Orthorhombic AlIn3P2Sb2 from first principles

AlIn3P2Sb2 was built from In2PSb (P-4m2; itself made from In2PAs by substitution) by replacing 25% of the In by Al in an ordered pattern.

How was it computed?
We optimised the atoms and lattice with plane-wave PBEsol in VASP, keeping the symmetry. For comparison we relaxed it with the machine-learned potential PET-MAD-S 1.6.

Computing times, on virtual CPUs of a shared server
Method | k-points | One run
PBEsol (VASP) | 4×4×4 | 78 s on 1 CPU
PET-MAD-S 1.6 | n/a | under 1 s on 1 CPU
One run is the wall time to compute the 8-atom cell from scratch, at fixed geometry with those k-points, plus any analysis of its bands, orbitals and charges, which differs between methods.

The formation energy's elemental references include orthorhombic P.

Where are the atoms?
The crystal is orthorhombic (Fmm2). Its primitive cell in extended XYZ format, in Å:
8
Lattice="-4.2902 4.3232 0 -4.2902 -4.3232 0 4.2902 0 6.1039" pbc="T T T"
P 0.088 0 3.107
P -4.379 0 3.107
Al 2.145 0 4.362
In -2.145 0 4.485
In -4.29 -2.162 1.686
In -4.29 2.162 1.686
Sb 2.145 -2.033 6.043
Sb 2.145 2.033 6.043

Al has 2 P at 2.41 and 2 Sb at 2.64 Å; In has 2 P at 2.59 to 2.62 and 2 Sb at 2.77 Å.

What does the calculation predict?
Property | Method and value
Band gap (eV) | PBEsol gives 0.07
Formation energy (eV/atom) | PBEsol gives −0.134, PET-MAD-S 1.6 gives −0.290
Volume per atom (Å³) | PBEsol gives 28.30, PET-MAD-S 1.6 gives 28.59
Bulk modulus (GPa) | PET-MAD-S 1.6 gives 55

The PBEsol gap is so narrow that the bands may be crossed or inverted.

What is known of its stability?
At 0 K, PET-MAD-S 1.6 finds no imaginary vibration in a supercell of 64 atoms.